Cubic NbRh7 from first principles

The starting structure is a calculated one from the Alexandria database (agm002294442).

Our DFT code relaxed the cell in r2SCAN, with our DFT code's soft PAW datasets, plane waves to 500 eV, Gaussian smearing of 0.1 eV. A copy was also relaxed with the hybrid HSE06 (our DFT code) and PBEsol (our DFT code).

Computing times, on virtual CPUs of a shared AMD EPYC server
Method | k-points | One run
r2SCAN (our DFT code) | 9×9×9 | 38 s on 1 CPU
PBEsol (our DFT code) | 9×9×9 | 21 s on 1 CPU
SCAN (VASP) | 9×9×9 | not given
OFR2 (VASP) | 9×9×9 | not given
HSE06 (our DFT code) | 7×7×7 | 42 s on 6 CPUs
One run is the wall time to compute the 8-atom cell from scratch, at fixed geometry with those k-points, plus any analysis of its bands, orbitals and charges, which differs between methods.

The resistivity is only the part that phonons cause in a perfect, ordered crystal, by the Boltzmann equation with harmonic phonons and no thermal expansion. In tests, half of 74 compounds measured 1.1 to 2 times r2SCAN's value, or 1.2 to 2.1 times PBEsol's, in part from their defects. A quarter measured more, carbides often several times as much, and a few about a third less than was computed. HSE06 tends to make a metal's bands too wide and its moments too large, so a GGA is often nearer to measurement. The density of states is a broadened average over interpolated bands, and can be 20% or more from the value at the Fermi level itself.

The crystal is cubic (Fm-3m). Its primitive cell in POSCAR format:
NbRh7
1.0
0 3.8345 3.8345
3.8345 0 3.8345
3.8345 3.8345 0
Nb Rh
1 7
Direct
0 0 0
0.5 0.5 0.5
0.5 0 0
0.5 0 0.5
0 0.5 0.5
0 0.5 0
0.5 0.5 0
0 0 0.5

At 0 K, r2SCAN finds no imaginary vibration in a supercell of 64 atoms.

Property | r2SCAN | HSE06 | PBEsol
Formation energy (eV/atom) | −0.261 | −0.312 | −0.249
Volume per atom (Å³) | 14.10 | 13.87 | 13.87
Resistivity from phonons at 300 K (mean over directions), in μΩ cm | 10.4 | n/a | 10.3
Bulk modulus (GPa) | n/a | 287 | 287
Density of states at E_F (states/eV per atom) | 0.96 | 0.75 | 0.98
Shear modulus (GPa) | n/a | 167 | 162

It has no band gap in r2SCAN, and the states at the Fermi level are mainly Rh d. It has none in HSE06 either. Local-orbital BLYP in the program SIESTA disagrees on the volume per atom, giving 15.21 Å³. The tight-binding model GFN1-xTB disagrees on the bulk modulus, giving 209 GPa.